Crystal record: Mo3TaSe8 (P-3m1)

This crystal was modelled from Hf3TaSe8 (P-3m1; itself made from HfSe2 by substitution) by replacing Hf by Mo.

Structure relaxed by r2SCAN+rVV10 in the program VASP. Also run on that structure: the hybrid HSE06 (VASP). Relaxed separately: rev-vdW-DF2 (Quantum ESPRESSO).

Computing times, on virtual CPUs of a shared Intel Xeon server
Method | k-points | One run
r2SCAN+rVV10 (VASP) | 9×9×1 | not given
rev-vdW-DF2 (Quantum ESPRESSO) | 9×9×1 | 1.7 min on 8 CPUs
TPSS (VASP) | 9×9×1 | not given
MS-B86bl (VASP) | 9×9×1 | not given
HSE06 (VASP) | 10×10×1 | not given
One run is the wall time to compute the 12-atom cell from scratch, at fixed geometry with those k-points, plus any analysis of its bands, orbitals and charges, which differs between methods. HSE06 (VASP) takes its exact exchange from every second k-point along each axis.

A machine-learned potential finds that this structure, once disturbed, distorts and gains at least 96 meV per atom. HSE06 tends to make a metal's bands too wide and its moments too large, so a GGA is often nearer to measurement. The density of states is a broadened average over interpolated bands, and can be 20% or more from the value at the Fermi level itself.

Method | Formation energy (eV/atom) | Volume per atom (Å³) | Density of states within 0.4 eV of E_F (states/eV per atom)
r2SCAN+rVV10 | −0.584 | 20.96 | 0.49
HSE06 | n/a | n/a | 0.36
rev-vdW-DF2 | −0.528 | 20.69 | 0.49

It has no band gap in r2SCAN+rVV10, and the states at the Fermi level are mainly Mo d and Se p. It has none in HSE06 either.

The crystal is trigonal (P-3m1). Its primitive cell in POSCAR format:
Mo3TaSe8
1.0
3.368 0 0
-1.684 2.9168 0
0 0 25.6021
Se Mo Ta
8 3 1
Direct
0.6667 0.3333 0.1862
0.3333 0.6667 0.0661
0.6667 0.3333 0.4354
0.3333 0.6667 0.3156
0.6667 0.3333 0.6844
0.3333 0.6667 0.5646
0.6667 0.3333 0.9339
0.3333 0.6667 0.8138
0 0 0.2509
0 0 0.5
0 0 0.7491
0 0 0